Relaxed structures: Sc3ZnN

Films of Sc3ZnN with (110) faces were cut to different thicknesses. Each has the bulk's composition, and bare surfaces. Indices refer to the conventional cell of the ordered crystal (Cmcm). The in-plane lattice was held at the bulk's, and all atoms relaxed.

The (110) surface of Sc3ZnN (Cmcm), 6.3 Å film, relaxed in r2SCAN:
20
Lattice="8.7556 0 0 0 6.1193 0 0 0 18.4979" pbc="T T F"
Sc 4.409 0.855 6.6
Sc 8.724 0.855 6.6
Sc 6.567 4.949 7.511
Sc 2.189 4.991 7.511
N 4.381 5.183 7.643
N 8.752 5.183 7.643
Zn 2.189 1.823 7.931
Zn 6.567 1.824 8.012
Sc 0.019 3.322 8.915
Sc 4.359 3.322 8.915
Sc 4.397 0.149 9.583
Sc 8.737 0.149 9.583
Zn 2.189 1.647 10.485
Zn 6.567 1.648 10.567
N 0.003 4.407 10.855
N 4.375 4.407 10.855
Sc 2.189 4.641 10.987
Sc 6.567 4.599 10.987
Sc 0.032 2.616 11.898
Sc 4.346 2.616 11.898

The (110) surface of Sc3ZnN (Cmcm), 6.3 Å film, relaxed in PBEsol:
20
Lattice="8.7003 0 0 0 6.0599 0 0 0 18.4979" pbc="T T F"
Sc 4.384 0.852 6.624
Sc 8.666 0.852 6.624
Sc 6.525 4.91 7.546
Sc 2.175 4.959 7.548
N 4.354 5.137 7.653
N 8.697 5.137 7.653
Zn 2.175 1.809 7.937
Zn 6.525 1.805 8.03
Sc 0.021 3.291 8.907
Sc 4.329 3.291 8.907
Sc 4.371 0.147 9.591
Sc 8.679 0.147 9.591
Zn 2.175 1.632 10.468
Zn 6.525 1.629 10.561
N 0.004 4.361 10.845
N 4.347 4.361 10.845
Sc 6.525 4.538 10.95
Sc 2.175 4.588 10.952
Sc 0.034 2.585 11.874
Sc 4.316 2.585 11.874

The (110) surface of Sc3ZnN (Cmcm), 9.4 Å film, relaxed in r2SCAN:
30
Lattice="8.7556 0 0 0 6.1193 0 0 0 21.6337" pbc="T T F"
Sc 0.381 0.922 6.664
Sc 3.997 0.922 6.664
Zn 6.567 2.082 7.255
Sc 2.189 4.734 7.448
Sc 6.567 5.458 7.591
N 0.042 5.287 7.671
N 4.336 5.287 7.671
Zn 2.189 2.008 8.448
Sc 4.714 3.415 8.843
Sc 8.419 3.415 8.843
Sc 0.415 0.099 9.641
Sc 3.963 0.099 9.641
Zn 6.567 1.419 9.911
Sc 2.189 3.884 10.697
N 0 4.354 10.817
N 4.378 4.354 10.817
Sc 6.567 4.824 10.937
Zn 2.189 1.17 11.723
Sc 4.793 2.49 11.993
Sc 8.34 2.49 11.993
Sc 0.336 5.293 12.791
Sc 4.041 5.293 12.791
Zn 6.567 0.581 13.185
Sc 2.189 3.25 14.042
N 4.419 3.421 13.962
N 8.714 3.421 13.962
Sc 6.567 3.974 14.186
Zn 2.189 0.507 14.379
Sc 4.759 1.666 14.969
Sc 8.375 1.666 14.969

The (110) surface of Sc3ZnN (Cmcm), 9.4 Å film, relaxed in PBEsol:
30
Lattice="8.7003 0 0 0 6.0599 0 0 0 21.6337" pbc="T T F"
Sc 0.37 0.93 6.709
Sc 3.98 0.93 6.709
Zn 6.525 2.093 7.289
Sc 2.175 4.702 7.505
N 0.037 5.251 7.704
N 4.313 5.251 7.704
Sc 6.525 5.425 7.654
Zn 2.175 1.976 8.489
Sc 4.68 3.384 8.863
Sc 8.37 3.384 8.863
Sc 0.403 0.1 9.668
Sc 3.947 0.1 9.668
Zn 6.525 1.407 9.928
Sc 2.175 3.845 10.69
N 0 4.312 10.817
N 4.35 4.312 10.817
Sc 6.525 4.779 10.944
Zn 2.175 1.157 11.706
Sc 4.754 2.463 11.966
Sc 8.297 2.463 11.966
Sc 0.33 5.239 12.77
Sc 4.02 5.239 12.77
Zn 6.525 0.587 13.145
N 4.387 3.373 13.93
N 8.663 3.373 13.93
Sc 2.175 3.198 13.979
Sc 6.525 3.921 14.129
Zn 2.175 0.471 14.345
Sc 4.72 1.634 14.924
Sc 8.33 1.634 14.924

The (110) surface of Sc3ZnN (Cmcm), 12.5 Å film, relaxed in r2SCAN:
40
Lattice="8.7556 0 0 0 6.1193 0 0 0 24.7695" pbc="T T F"
Sc 0.368 0.925 6.643
Sc 4.01 0.925 6.643
Zn 6.567 2.085 7.234
Sc 2.189 4.727 7.429
N 0.04 5.286 7.644
N 4.338 5.286 7.644
Sc 6.567 5.451 7.558
Zn 2.189 2.005 8.398
Sc 4.721 3.417 8.832
Sc 8.413 3.417 8.832
Sc 0.405 0.095 9.614
Sc 3.973 0.095 9.614
Zn 6.567 1.423 9.862
Sc 2.189 3.864 10.652
N 4.384 4.36 10.8
N 8.75 4.36 10.8
Sc 6.567 4.853 10.925
Zn 2.189 1.158 11.576
Sc 4.82 2.513 11.995
Sc 8.314 2.513 11.995
Sc 0.442 5.312 12.774
Sc 3.936 5.312 12.774
Zn 6.567 0.548 13.193
Sc 2.189 2.972 13.844
N 0.006 3.465 13.969
N 4.372 3.465 13.969
Sc 6.567 3.961 14.117
Zn 2.189 0.283 14.908
Sc 4.783 1.611 15.155
Sc 8.35 1.611 15.155
Sc 0.343 4.409 15.938
Sc 4.035 4.409 15.938
Zn 6.567 5.821 16.372
N 4.418 2.539 17.125
N 8.716 2.539 17.125
Sc 2.189 2.374 17.212
Sc 6.567 3.098 17.341
Zn 2.189 5.74 17.535
Sc 4.745 0.781 18.127
Sc 8.388 0.781 18.127

The (110) surface of Sc3ZnN (Cmcm), 12.5 Å film, relaxed in PBEsol:
40
Lattice="8.7003 0 0 0 6.0599 0 0 0 24.7695" pbc="T T F"
Sc 0.359 0.939 6.712
Sc 3.991 0.939 6.712
Zn 6.525 2.102 7.281
Sc 2.175 4.7 7.505
Sc 6.525 5.425 7.637
N 0.038 5.253 7.701
N 4.313 5.253 7.701
Zn 2.175 1.978 8.464
Sc 4.689 3.389 8.872
Sc 8.362 3.389 8.872
Sc 0.397 0.102 9.667
Sc 3.953 0.102 9.667
Zn 6.525 1.414 9.907
Sc 2.175 3.825 10.673
N 4.356 4.32 10.821
N 8.695 4.32 10.821
Sc 6.525 4.807 10.948
Zn 2.175 1.138 11.607
Sc 4.779 2.488 11.991
Sc 8.271 2.488 11.991
Sc 0.429 5.261 12.779
Sc 3.921 5.261 12.779
Zn 6.525 0.552 13.162
Sc 2.175 2.942 13.821
N 0.005 3.429 13.948
N 4.345 3.429 13.948
Sc 6.525 3.925 14.097
Zn 2.175 0.275 14.862
Sc 4.747 1.587 15.102
Sc 8.304 1.587 15.102
Sc 0.339 4.36 15.898
Sc 4.011 4.36 15.898
Zn 6.525 5.771 16.306
Sc 2.175 2.325 17.133
N 4.388 2.496 17.069
N 8.663 2.496 17.069
Sc 6.525 3.049 17.265
Zn 2.175 5.648 17.488
Sc 4.709 0.751 18.057
Sc 8.341 0.751 18.057
